Relaxed structures: TaMoAs2

Films of TaMoAs2 with (10-10) faces were cut to different thicknesses. Each has the bulk's composition, and bare surfaces. The in-plane lattice was held at the bulk's, and all atoms relaxed.

TaMoAs2 (P-3m1), relaxed in r2SCAN:
{"group": "P-3m1", "cell": {"a": 3.36, "c": 6.841}, "sites": [["As", "2d", "1/3", "2/3", 0.745], ["Mo", "1b", 0, 0, 0.5], ["Ta", "1a", 0, 0, 0]]}

TaMoAs2 (P-3m1), relaxed in PBEsol:
{"group": "P-3m1", "cell": {"a": 3.315, "c": 6.868}, "sites": [["As", "2d", "1/3", "2/3", 0.7446], ["Mo", "1b", 0, 0, 0.5], ["Ta", "1a", 0, 0, 0]]}

TaMoAs2 (P-3m1), relaxed in r2SCAN+SOC:
{"group": "P-3m1", "cell": {"a": 3.36, "c": 6.841}, "sites": [["As", "2d", "1/3", "2/3", 0.745], ["Mo", "1b", 0, 0, 0.5], ["Ta", "1a", 0, 0, 0]]}

The (10-10) surface of TaMoAs2 (P-3m1), 5.7 Å film, relaxed in r2SCAN:
8
Lattice="3.3598 0 0 0 6.8409 0 0 0 17.7854" pbc="T T F"
As 0 5.089 6.398
As 0 1.794 7.798
Mo 1.68 3.705 7.801
Ta 1.68 6.592 7.791
Ta 0 0.249 9.994
Mo 0 3.136 9.984
As 1.68 5.047 9.988
As 1.68 1.752 11.388

The (10-10) surface of TaMoAs2 (P-3m1), 5.7 Å film, relaxed in PBEsol:
8
Lattice="3.3154 0 0 0 6.8677 0 0 0 17.7854" pbc="T T F"
As 0 5.107 6.408
As 0 1.805 7.812
Mo 1.658 3.72 7.803
Ta 1.658 6.618 7.798
Ta 0 0.249 9.987
Mo 0 3.148 9.983
As 1.658 5.063 9.973
As 1.658 1.761 11.377

The (10-10) surface of TaMoAs2 (P-3m1), 5.7 Å film, relaxed in r2SCAN+SOC:
8
Lattice="3.3597 0 0 0 6.8409 0 0 0 17.7854" pbc="T T F"
As 0 5.091 6.396
As 0 1.791 7.806
Mo 1.68 3.701 7.8
Ta 1.68 6.59 7.787
Ta 0 0.251 9.999
Mo 0 3.14 9.986
As 1.68 5.05 9.98
As 1.68 1.75 11.39

The (10-10) surface of TaMoAs2 (P-3m1), 8.6 Å film, relaxed in r2SCAN:
12
Lattice="3.3598 0 0 0 6.8409 0 0 0 20.6567" pbc="T T F"
As 0 5.069 6.386
Mo 1.68 3.53 7.622
Ta 1.68 6.735 7.597
As 0 1.738 8.228
As 1.68 5.092 9.453
Ta 0 0 10.328
Mo 0 3.42 10.328
As 1.68 1.749 11.204
As 0 5.102 12.429
Mo 1.68 3.31 13.034
Ta 1.68 0.106 13.059
As 0 1.772 14.271

The (10-10) surface of TaMoAs2 (P-3m1), 8.6 Å film, relaxed in PBEsol:
12
Lattice="3.3154 0 0 0 6.8677 0 0 0 20.6567" pbc="T T F"
As 0 5.076 6.427
Ta 1.658 6.759 7.609
Mo 1.658 3.536 7.651
As 0 1.742 8.267
As 1.658 5.113 9.459
Ta 0 0 10.328
Mo 0 3.434 10.328
As 1.658 1.755 11.198
As 0 5.126 12.39
Ta 1.658 0.109 13.048
Mo 1.658 3.331 13.006
As 0 1.791 14.23

The (10-10) surface of TaMoAs2 (P-3m1), 8.6 Å film, relaxed in r2SCAN+SOC:
12
Lattice="3.3597 0 0 0 6.8409 0 0 0 20.6567" pbc="T T F"
As 0 5.072 6.382
Mo 1.68 3.535 7.622
Ta 1.68 6.734 7.599
As 0 1.74 8.226
As 1.68 5.091 9.456
Ta 0 0 10.328
Mo 0 3.42 10.328
As 1.68 1.749 11.201
As 0 5.101 12.43
Mo 1.68 3.306 13.035
Ta 1.68 0.107 13.058
As 0 1.769 14.275

The (10-10) surface of TaMoAs2 (P-3m1), 11.5 Å film, relaxed in r2SCAN:
16
Lattice="3.3598 0 0 0 6.8409 0 0 0 23.5279" pbc="T T F"
As 0 5.037 6.336
Ta 1.68 6.707 7.53
Mo 1.68 3.509 7.631
As 0 1.7 8.165
As 1.68 5.127 9.428
Mo 0 3.375 10.163
Ta 0 0.062 10.325
As 1.68 1.805 11.308
As 0 5.036 12.22
Ta 1.68 6.779 13.203
Mo 1.68 3.466 13.365
As 0 1.714 14.1
As 1.68 5.141 15.363
Mo 0 3.332 15.897
Ta 0 0.134 15.997
As 1.68 1.804 17.192

The (10-10) surface of TaMoAs2 (P-3m1), 11.5 Å film, relaxed in PBEsol:
16
Lattice="3.3154 0 0 0 6.8677 0 0 0 23.5279" pbc="T T F"
As 0 5.053 6.404
Ta 1.658 6.736 7.581
Mo 1.658 3.526 7.677
As 0 1.716 8.224
As 1.658 5.141 9.462
Mo 0 3.389 10.216
Ta 0 0.064 10.339
As 1.658 1.803 11.319
As 0 5.065 12.209
Ta 1.658 6.804 13.189
Mo 1.658 3.479 13.312
As 0 1.727 14.066
As 1.658 5.152 15.304
Ta 0 0.132 15.947
Mo 0 3.342 15.851
As 1.658 1.815 17.124

The (10-10) surface of TaMoAs2 (P-3m1), 11.5 Å film, relaxed in r2SCAN+SOC:
16
Lattice="3.3597 0 0 0 6.8409 0 0 0 23.5279" pbc="T T F"
As 0 5.041 6.334
Ta 1.68 6.707 7.532
Mo 1.68 3.513 7.63
As 0 1.702 8.164
As 1.68 5.127 9.429
Mo 0 3.376 10.164
Ta 0 0.062 10.327
As 1.68 1.806 11.307
As 0 5.035 12.221
Ta 1.68 6.779 13.201
Mo 1.68 3.465 13.364
As 0 1.714 14.099
As 1.68 5.139 15.364
Mo 0 3.328 15.898
Ta 0 0.134 15.996
As 1.68 1.8 17.194
